Relaxed structures: ZnSnP2

In ZnSnP2, one P atom in 16 was replaced by F or Bi. All runs used one cell of 32 atoms, in which the atoms and the lattice relaxed.

F substituting for P in ZnSnP2 (I-42d), 1 in 16, relaxed in r2SCAN (VASP):
32
Lattice="-5.5598 -5.7521 -0.0244 -5.5598 5.7521 -0.0244 -0.0492 -5.7521 -11.1163" pbc="T T T"
Zn -5.715 -5.748 -11.075
Sn -8.425 -2.918 -11.142
Sn -2.778 -2.915 -11.07
P -4.3 -7.119 -9.775
P -1.175 -4.324 -9.683
P -4.393 -1.545 -9.742
P -7.111 -4.435 -9.614
Zn -5.57 -8.458 -8.369
Zn -5.683 -3.004 -8.395
Sn -2.76 -5.754 -8.339
Sn -8.707 -5.833 -8.119
P -7.03 -7.321 -6.96
P -4.201 -4.221 -6.966
F -9.76 -3.313 -6.99
P -6.931 -1.568 -6.996
Sn -5.254 -0.081 -5.838
Sn -5.641 -5.754 -5.594
Zn -8.391 -2.706 -5.588
Zn -2.718 -3.004 -5.537
P -6.85 1.317 -4.343
P -7.226 -4.324 -4.249
P -4.008 -1.545 -4.19
P -9.661 -1.367 -4.181
Sn -5.623 -2.915 -2.862
Zn -8.246 0.004 -2.881
Zn -2.84 -0.064 -2.754
Sn -5.536 2.834 -2.815
P -4.156 -4.453 -1.485
P -6.956 -1.352 -1.42
P -1.396 -1.38 -1.396
P -4.196 1.299 -1.331
Zn -11.072 -0.064 -0.087

F substituting for P in ZnSnP2 (I-42d), 1 in 16, relaxed in PBEsol (VASP):
32
Lattice="-5.5363 -5.7259 -0.0228 -5.5363 5.7259 -0.0228 -0.0458 -5.7259 -11.0705" pbc="T T T"
Sn -8.384 -2.903 -11.094
Zn -5.69 -5.717 -11.028
Sn -2.759 -2.901 -11.02
P -4.288 -7.082 -9.733
P -4.383 -1.536 -9.701
P -7.066 -4.418 -9.573
P -1.148 -4.308 -9.645
Zn -5.656 -2.989 -8.363
Zn -5.544 -8.425 -8.336
Sn -2.741 -5.725 -8.299
Sn -8.675 -5.792 -8.083
F -9.717 -3.349 -6.959
P -6.893 -1.572 -6.96
P -7.005 -7.298 -6.935
P -4.181 -4.182 -6.936
Sn -5.223 -0.066 -5.812
Sn -5.62 -5.725 -5.573
Zn -8.354 -2.699 -5.559
Zn -2.706 -2.989 -5.509
P -6.832 1.308 -4.322
P -7.214 -4.308 -4.227
P -3.979 -1.536 -4.171
P -9.61 -1.356 -4.162
Sn -5.603 -2.901 -2.852
Zn -8.208 0.009 -2.867
Sn -5.514 2.823 -2.801
Zn -2.832 -0.062 -2.738
P -4.137 -4.444 -1.481
P -1.39 -1.356 -1.39
P -6.926 -1.331 -1.412
P -4.179 1.282 -1.321
Zn -11.02 -0.062 -0.087

Bi substituting for P in ZnSnP2 (I-42d), 1 in 16, relaxed in r2SCAN (VASP):
32
Lattice="-5.7094 -5.6988 -0.0028 -5.7094 5.6988 -0.0028 -0.0056 -5.6988 -11.4045" pbc="T T T"
Sn -8.541 -2.856 -11.384
Zn -5.716 -0.041 -11.386
P -4.383 -7.064 -10.043
P -6.967 -4.298 -10.025
P -1.372 -4.3 -10.035
P -4.395 -1.484 -10.012
Zn -5.915 -8.38 -8.798
Sn -8.518 -5.76 -8.651
Zn -5.703 -2.876 -8.563
Sn -2.86 -5.703 -8.532
P -7.163 -7.25 -7.142
P -4.286 -4.163 -7.13
Bi -9.995 -3.936 -7.133
P -7.117 -1.552 -7.12
Sn -5.711 -5.703 -5.728
Zn -2.868 -2.876 -5.697
Sn -5.762 -0.061 -5.611
Zn -8.365 -2.682 -5.464
P -7.199 -4.3 -4.224
P -4.176 -1.484 -4.247
P -9.897 -1.365 -4.22
P -7.313 1.4 -4.237
Zn -2.855 -0.041 -2.874
Sn -5.739 2.842 -2.878
Sn -5.666 -2.9 -2.788
Zn -8.586 0.017 -2.774
P -4.294 1.291 -1.521
P -7.137 -1.346 -1.429
P -1.428 -1.32 -1.426
P -4.271 -4.408 -1.334
Zn -5.689 0.017 -0.084
Sn -2.9 2.799 -0.067

Bi substituting for P in ZnSnP2 (I-42d), 1 in 16, relaxed in PBEsol (VASP):
32
Lattice="-5.6857 -5.6728 -0.0032 -5.6857 5.6728 -0.0032 -0.0065 -5.6728 -11.3569" pbc="T T T"
Sn -8.506 -2.846 -11.334
Zn -5.695 -0.047 -11.339
P -4.378 -7.029 -10.003
P -6.926 -4.283 -9.98
P -1.357 -4.286 -9.997
P -4.393 -1.48 -9.968
Zn -5.906 -8.334 -8.773
Sn -8.493 -5.728 -8.612
Sn -2.849 -5.678 -8.493
Zn -5.683 -2.866 -8.526
P -7.14 -7.229 -7.113
P -4.268 -4.129 -7.1
Bi -9.954 -3.882 -7.104
P -7.082 -1.556 -7.091
Sn -5.688 -5.678 -5.708
Zn -2.853 -2.866 -5.675
Sn -5.729 -0.055 -5.592
Zn -8.317 -2.661 -5.431
P -7.18 -4.286 -4.204
P -4.143 -1.48 -4.233
P -9.845 -1.356 -4.201
P -7.297 1.39 -4.224
Zn -2.842 -0.047 -2.862
Sn -5.717 2.826 -2.87
Sn -5.64 -2.889 -2.776
Zn -8.549 0.018 -2.761
P -4.277 1.269 -1.52
P -7.108 -1.328 -1.424
P -1.422 -1.304 -1.42
P -4.253 -4.404 -1.324
Zn -5.666 0.018 -0.086
Sn -2.891 2.784 -0.069
